Relaxed structures: GaAl5P5As

Hydrostatic pressure was applied to GaAl5P5As. The atoms and the lattice relaxed at each pressure.

GaAl5P5As (Cm), relaxed in r2SCAN:
{"group": "Cm", "cell": {"a": 16.958, "b": 3.897, "c": 7.794, "beta": 103.28}, "sites": [["Al", "2a", 0.0009, 0, 0.4993], ["Al", "2a", 0.1649, 0.5, 0.3268], ["Al", "2a", 0.3329, 0, 0.1665], ["Al", "2a", 0.3373, 0, 0.6689], ["Al", "2a", 0.4993, 0.5, 0.0009], ["As", "2a", 0.2499, 0.5, 0.6247], ["Ga", "2a", 0.1646, 0.5, 0.8377], ["P", "2a", 0.0819, 0, 0.7928], ["P", "2a", 0.0829, 0, 0.2896], ["P", "2a", 0.25, 0.5, 0.1249], ["P", "2a", 0.4172, 0, 0.9609], ["P", "2a", 0.418, 0, 0.4569]]}

GaAl5P5As (Cm), relaxed in PBEsol:
{"group": "Cm", "cell": {"a": 16.925, "b": 3.892, "c": 7.784, "beta": 103.29}, "sites": [["Al", "2a", 0.001, 0, 0.4994], ["Al", "2a", 0.1649, 0.5, 0.3265], ["Al", "2a", 0.3329, 0, 0.1665], ["Al", "2a", 0.3375, 0, 0.669], ["Al", "2a", 0.4993, 0.5, 0.0009], ["As", "2a", 0.2498, 0.5, 0.6249], ["Ga", "2a", 0.1645, 0.5, 0.8378], ["P", "2a", 0.082, 0, 0.793], ["P", "2a", 0.0829, 0, 0.2896], ["P", "2a", 0.25, 0.5, 0.1246], ["P", "2a", 0.4172, 0, 0.9612], ["P", "2a", 0.4181, 0, 0.4568]]}

GaAl5P5As (Cm), at 1 GPa, relaxed in r2SCAN:
{"group": "Cm", "cell": {"a": 16.894, "b": 3.883, "c": 7.765, "beta": 103.28}, "sites": [["Al", "2a", 0.0007, 0, 0.9991], ["Al", "2a", 0.1626, 0.5, 0.3311], ["Al", "2a", 0.1671, 0.5, 0.8335], ["Al", "2a", 0.3351, 0, 0.6732], ["Al", "2a", 0.4991, 0.5, 0.5007], ["As", "2a", 0.2501, 0, 0.3753], ["Ga", "2a", 0.3354, 0, 0.1623], ["P", "2a", 0.082, 0.5, 0.5431], ["P", "2a", 0.0828, 0.5, 0.039], ["P", "2a", 0.25, 0, 0.8751], ["P", "2a", 0.4171, 0.5, 0.7104], ["P", "2a", 0.4181, 0.5, 0.2072]]}

GaAl5P5As (Cm), at 1 GPa, relaxed in PBEsol:
{"group": "Cm", "cell": {"a": 16.859, "b": 3.877, "c": 7.754, "beta": 103.29}, "sites": [["Al", "2a", 0.001, 0, 0.4994], ["Al", "2a", 0.1649, 0.5, 0.3265], ["Al", "2a", 0.3329, 0, 0.1666], ["Al", "2a", 0.3376, 0, 0.669], ["Al", "2a", 0.4993, 0.5, 0.0009], ["As", "2a", 0.2497, 0.5, 0.6249], ["Ga", "2a", 0.1644, 0.5, 0.8378], ["P", "2a", 0.082, 0, 0.793], ["P", "2a", 0.0829, 0, 0.2896], ["P", "2a", 0.25, 0.5, 0.1245], ["P", "2a", 0.4172, 0, 0.9612], ["P", "2a", 0.4181, 0, 0.4567]]}

GaAl5P5As (Cm), at 2 GPa, relaxed in r2SCAN:
{"group": "Cm", "cell": {"a": 16.833, "b": 3.869, "c": 7.738, "beta": 103.28}, "sites": [["Al", "2a", 0.0007, 0, 0.9991], ["Al", "2a", 0.1626, 0.5, 0.3311], ["Al", "2a", 0.1671, 0.5, 0.8335], ["Al", "2a", 0.3351, 0, 0.6732], ["Al", "2a", 0.4991, 0.5, 0.5007], ["As", "2a", 0.2501, 0, 0.3753], ["Ga", "2a", 0.3354, 0, 0.1623], ["P", "2a", 0.082, 0.5, 0.5431], ["P", "2a", 0.0828, 0.5, 0.039], ["P", "2a", 0.25, 0, 0.8752], ["P", "2a", 0.4171, 0.5, 0.7104], ["P", "2a", 0.4181, 0.5, 0.2072]]}

GaAl5P5As (Cm), at 2 GPa, relaxed in PBEsol:
{"group": "Cm", "cell": {"a": 16.796, "b": 3.863, "c": 7.726, "beta": 103.29}, "sites": [["Al", "2a", 0.001, 0, 0.4994], ["Al", "2a", 0.1649, 0.5, 0.3265], ["Al", "2a", 0.3328, 0, 0.1666], ["Al", "2a", 0.3376, 0, 0.669], ["Al", "2a", 0.4993, 0.5, 0.0009], ["As", "2a", 0.2497, 0.5, 0.6249], ["Ga", "2a", 0.1644, 0.5, 0.8378], ["P", "2a", 0.082, 0, 0.793], ["P", "2a", 0.0829, 0, 0.2896], ["P", "2a", 0.25, 0.5, 0.1244], ["P", "2a", 0.4172, 0, 0.9613], ["P", "2a", 0.4181, 0, 0.4567]]}

GaAl5P5As (Cm), at 3 GPa, relaxed in r2SCAN:
{"group": "Cm", "cell": {"a": 16.775, "b": 3.856, "c": 7.712, "beta": 103.28}, "sites": [["Al", "2a", 0.0009, 0, 0.4993], ["Al", "2a", 0.1649, 0.5, 0.3268], ["Al", "2a", 0.3329, 0, 0.1666], ["Al", "2a", 0.3374, 0, 0.6689], ["Al", "2a", 0.4993, 0.5, 0.0009], ["As", "2a", 0.2498, 0.5, 0.6247], ["Ga", "2a", 0.1645, 0.5, 0.8377], ["P", "2a", 0.0819, 0, 0.7928], ["P", "2a", 0.0829, 0, 0.2897], ["P", "2a", 0.25, 0.5, 0.1248], ["P", "2a", 0.4172, 0, 0.961], ["P", "2a", 0.418, 0, 0.4568]]}

GaAl5P5As (Cm), at 3 GPa, relaxed in PBEsol:
{"group": "Cm", "cell": {"a": 16.735, "b": 3.849, "c": 7.699, "beta": 103.29}, "sites": [["Al", "2a", 0.001, 0, 0.4994], ["Al", "2a", 0.165, 0.5, 0.3265], ["Al", "2a", 0.3328, 0, 0.1666], ["Al", "2a", 0.3376, 0, 0.669], ["Al", "2a", 0.4993, 0.5, 0.0009], ["As", "2a", 0.2497, 0.5, 0.6249], ["Ga", "2a", 0.1644, 0.5, 0.8378], ["P", "2a", 0.082, 0, 0.793], ["P", "2a", 0.0829, 0, 0.2896], ["P", "2a", 0.25, 0.5, 0.1244], ["P", "2a", 0.4172, 0, 0.9613], ["P", "2a", 0.4181, 0, 0.4567]]}
